Relaxed structures: Nb2W3Mo4

Films of Nb2W3Mo4 were cut with (0001) or (10-10) faces. Each has the bulk's composition, and bare surfaces. Indices refer to the conventional cell of the ordered crystal (P-3m1). The in-plane lattice was held at the bulk's, and all atoms relaxed.

Nb2W3Mo4 (P-3m1), relaxed in r2SCAN+SOC:
{"group": "P-3m1", "cell": {"a": 4.493, "c": 8.327}, "sites": [["Mo", "2c", 0, 0, 0.3372], ["Mo", "2d", "1/3", "2/3", 0.888], ["Nb", "2d", "1/3", "2/3", 0.221], ["W", "1a", 0, 0, 0], ["W", "2d", "1/3", "2/3", 0.5592]]}

The (0001) surface of Nb2W3Mo4 (P-3m1), 16.6 Å film, relaxed in r2SCAN:
18
Lattice="4.4915 0 0 -2.2458 3.8898 0 0 0 28.5851" pbc="T T F"
W 2.246 1.297 6.727
Mo 0 0 7.411
Nb 0 2.593 8.19
Mo 2.246 1.297 9.201
W 0 0 10.104
Mo 0 2.593 11.066
Nb 2.246 1.297 11.972
Mo 0 0 12.948
W 0 2.593 13.793
W 2.246 1.297 14.793
Mo 0 0 15.637
Nb 0 2.593 16.613
Mo 2.246 1.297 17.519
W 0 0 18.481
Mo 0 2.593 19.384
Nb 2.246 1.297 20.395
Mo 0 0 21.174
W 0 2.593 21.858

The (0001) surface of Nb2W3Mo4 (P-3m1), 16.6 Å film, relaxed in PBEsol:
18
Lattice="4.4621 0 0 -2.231 3.8643 0 0 0 28.5851" pbc="T T F"
W 2.231 1.288 6.771
Mo 0 0 7.452
Nb 0 2.576 8.222
Mo 2.231 1.288 9.24
W 0 0 10.13
Mo 0 2.576 11.086
Nb 2.231 1.288 11.985
Mo 0 0 12.953
W 0 2.576 13.8
W 2.231 1.288 14.786
Mo 0 0 15.632
Nb 0 2.576 16.6
Mo 2.231 1.288 17.499
W 0 0 18.455
Mo 0 2.576 19.345
Nb 2.231 1.288 20.363
Mo 0 0 21.133
W 0 2.576 21.814

The (0001) surface of Nb2W3Mo4 (P-3m1), 16.6 Å film, relaxed in r2SCAN+SOC:
18
Lattice="4.4929 0 0 -2.2465 3.891 0 0 0 28.5851" pbc="T T F"
W 2.246 1.297 6.727
Mo 0 0 7.41
Nb 0 2.594 8.188
Mo 2.246 1.297 9.204
W 0 0 10.106
Mo 0 2.594 11.065
Nb 2.246 1.297 11.973
Mo 0 0 12.948
W 0 2.594 13.793
W 2.246 1.297 14.792
Mo 0 0 15.638
Nb 0 2.594 16.612
Mo 2.246 1.297 17.52
W 0 0 18.479
Mo 0 2.594 19.382
Nb 2.246 1.297 20.397
Mo 0 0 21.175
W 0 2.594 21.858

The (10-10) surface of Nb2W3Mo4 (P-3m1), 7.7 Å film, relaxed in r2SCAN:
18
Lattice="4.4915 0 0 0 8.3286 0 0 0 19.4405" pbc="T T F"
Nb 0 1.744 6.56
Mo 0 7.347 6.637
W 0 4.574 6.709
Mo 2.246 5.512 7.749
Mo 2.246 2.772 7.753
W 2.246 8.317 7.773
Mo 0 0.95 9.059
W 0 3.682 9.071
Nb 0 6.514 9.058
Nb 2.246 1.815 10.382
W 2.246 4.647 10.37
Mo 2.246 7.379 10.382
W 0 0.012 11.667
Mo 0 2.817 11.692
Mo 0 5.556 11.688
W 2.246 3.755 12.731
Mo 2.246 0.982 12.804
Nb 2.246 6.584 12.881

The (10-10) surface of Nb2W3Mo4 (P-3m1), 7.7 Å film, relaxed in PBEsol:
18
Lattice="4.4621 0 0 0 8.2793 0 0 0 19.4405" pbc="T T F"
Nb 0 1.743 6.584
W 0 4.558 6.718
Mo 0 7.293 6.663
Mo 2.231 2.75 7.766
Mo 2.231 5.484 7.761
W 2.231 8.263 7.784
Mo 0 0.943 9.06
W 0 3.661 9.075
Nb 0 6.471 9.074
Nb 2.231 1.809 10.366
W 2.231 4.618 10.365
Mo 2.231 7.337 10.38
W 0 0.017 11.657
Mo 0 2.795 11.679
Mo 0 5.529 11.675
W 2.231 3.721 12.723
Mo 2.231 0.986 12.777
Nb 2.231 6.536 12.856

The (10-10) surface of Nb2W3Mo4 (P-3m1), 7.7 Å film, relaxed in r2SCAN+SOC:
18
Lattice="4.4929 0 0 0 8.3267 0 0 0 19.4405" pbc="T T F"
Nb 0 1.746 6.558
Mo 0 7.345 6.635
W 0 4.572 6.707
Mo 2.246 5.512 7.748
Mo 2.246 2.774 7.751
W 2.246 8.317 7.773
Mo 0 0.95 9.058
W 0 3.68 9.074
Nb 0 6.512 9.058
Nb 2.246 1.815 10.382
W 2.246 4.646 10.367
Mo 2.246 7.377 10.382
W 0 0.01 11.668
Mo 0 2.814 11.692
Mo 0 5.553 11.689
W 2.246 3.754 12.733
Mo 2.246 0.982 12.806
Nb 2.246 6.58 12.883
